Tetragonal Mg2Mn2N from first principles

The starting structure is that of Mn4N (Pm-3m), with half of the Mn replaced by Mg in one ordered arrangement.

Method
PBE: plane-wave DFT (VASP), gave the structure
PET-OMat-S: machine-learned potential, relaxed for itself

Computing times, on virtual CPUs of a shared server
Method | k-points | One run
PBE (VASP) | 9×9×11 | 2.9 min on 1 CPU
PET-OMat-S | n/a | under 1 s on 1 CPU
One run is the wall time to compute the 5-atom cell from scratch, at fixed geometry with those k-points, plus any analysis of its bands, orbitals and charges, which differs between methods.

The density of states is a broadened average over interpolated bands, and can be 20% or more from the value at the Fermi level itself. The formation energy's elemental references include antiferromagnetic fcc Mn. Bulk Mg2Mn2N was computed with parallel spins. At its relaxed geometry under PBE, one antiparallel start ends about 50 meV per magnetic atom lower, so the moment, gap and stability given are not the ground state's. The k-mesh alone can make changes of about 3% in the density of states, so its trend here is hardly resolved.

Properties
Property | PBE | PET-OMat-S
Formation energy (eV/atom) | 0.007 | −0.004
Spin moment per atom (μB) | 0.90 | n/a
Volume per atom (Å³) | 13.82 | 14.17
Bulk modulus (GPa) | n/a | 65
Density of states at E_F (states/eV per atom) | 0.60 | n/a

It has no band gap in PBE, and the states at the Fermi level are mainly Mn d. Local-orbital LDA in the program CP2K disagrees on the density of states at E_F, giving 0.79 states/eV per atom.

Stability
At 0 K, PET-OMat-S finds it unstable, with imaginary vibration in a supercell of 40 atoms (down to 49i cm⁻¹).

Structure
The crystal is tetragonal (P4/mmm). Its primitive cell in extended XYZ format, in Å:
5
Lattice="4.3463 0 0 0 0 -4.3463 0 3.6572 0" pbc="T T T"
N 2.173 1.829 -2.173
Mg 0 1.829 -2.173
Mg 2.173 1.829 0
Mn 0 0 0
Mn 2.173 0 -2.173